Relaxed structures: Fe5Pt4Ni

Films of Fe5Pt4Ni with (110) faces were cut to different thicknesses. Each has the bulk's composition, and bare surfaces. Indices refer to the conventional cell of the ordered crystal (Pmmm). On the tetragonal axes of the simpler crystal in which Ni and Pt aren't told apart, (110) is of the type {101}. The in-plane lattice was held at the bulk's, and all atoms relaxed.

The (110) surface of Fe5Pt4Ni (Pmmm), 4.3 Å film, spin-polarized, relaxed in PBEsol:
20
Lattice="13.2253 0 0 0 4.5389 0 0 0 15.156" pbc="T T F"
Fe 0 3.325 6.346
Fe 2.672 3.325 6.361
Fe 5.38 3.325 6.403
Fe 7.845 3.325 6.403
Fe 10.553 3.325 6.361
Pt 1.341 1.056 6.616
Pt 4.052 1.055 6.617
Pt 9.173 1.055 6.617
Pt 11.884 1.056 6.616
Ni 6.613 1.055 6.714
Ni 6.613 3.325 8.442
Pt 1.341 3.324 8.54
Pt 4.052 3.324 8.539
Pt 9.173 3.324 8.539
Pt 11.884 3.324 8.54
Fe 0 1.055 8.81
Fe 2.672 1.055 8.795
Fe 5.38 1.055 8.753
Fe 7.845 1.055 8.753
Fe 10.553 1.055 8.795

The (110) surface of Fe5Pt4Ni (Pmmm), 6.5 Å film, spin-polarized, relaxed in PBEsol:
30
Lattice="13.2253 0 0 0 4.5389 0 0 0 17.3119" pbc="T T F"
Pt 1.347 0.773 6.497
Pt 4.062 0.758 6.514
Pt 9.163 0.758 6.514
Pt 11.878 0.773 6.497
Fe 0 2.989 6.517
Fe 2.694 2.98 6.524
Fe 10.531 2.98 6.524
Fe 5.396 2.961 6.603
Fe 7.829 2.961 6.603
Ni 6.613 0.691 6.655
Fe 0 1.407 8.656
Fe 2.694 1.407 8.656
Fe 5.388 1.407 8.656
Fe 7.837 1.407 8.656
Fe 10.532 1.407 8.656
Pt 1.347 3.676 8.656
Pt 4.057 3.676 8.656
Ni 6.613 3.676 8.656
Pt 9.168 3.676 8.656
Pt 11.878 3.676 8.656
Ni 6.613 2.122 10.657
Fe 5.396 4.392 10.709
Fe 7.829 4.392 10.709
Pt 1.347 2.041 10.815
Pt 11.878 2.041 10.815
Pt 4.062 2.055 10.798
Pt 9.163 2.055 10.798
Fe 0 4.363 10.795
Fe 2.694 4.373 10.788
Fe 10.531 4.373 10.788

The (110) surface of Fe5Pt4Ni (Pmmm), 8.6 Å film, spin-polarized, relaxed in PBEsol:
40
Lattice="13.2253 0 0 0 4.5389 0 0 0 19.4679" pbc="T T F"
Pt 1.346 0.8 6.492
Pt 4.065 0.782 6.531
Pt 9.161 0.782 6.531
Pt 11.879 0.8 6.492
Fe 0 3.025 6.465
Fe 2.695 3.013 6.485
Fe 10.531 3.013 6.485
Fe 5.407 2.985 6.596
Fe 7.818 2.985 6.596
Ni 6.613 0.706 6.685
Pt 1.345 3.636 8.622
Pt 4.055 3.641 8.642
Pt 9.17 3.641 8.642
Pt 11.88 3.636 8.622
Fe 0 1.36 8.66
Fe 2.686 1.362 8.662
Fe 5.396 1.364 8.694
Fe 7.829 1.364 8.694
Fe 10.539 1.362 8.662
Ni 6.613 3.628 8.688
Pt 4.055 2.146 10.826
Pt 9.17 2.146 10.826
Pt 1.345 2.151 10.846
Ni 6.613 2.158 10.78
Pt 11.88 2.151 10.846
Fe 0 4.426 10.808
Fe 2.686 4.424 10.806
Fe 5.396 4.423 10.774
Fe 7.829 4.423 10.774
Fe 10.539 4.424 10.806
Ni 6.613 0.542 12.783
Pt 4.065 0.466 12.937
Pt 9.161 0.466 12.937
Fe 5.407 2.802 12.872
Fe 7.818 2.802 12.872
Pt 1.346 0.448 12.975
Pt 11.879 0.448 12.975
Fe 0 2.761 13.002
Fe 2.695 2.773 12.983
Fe 10.531 2.773 12.983
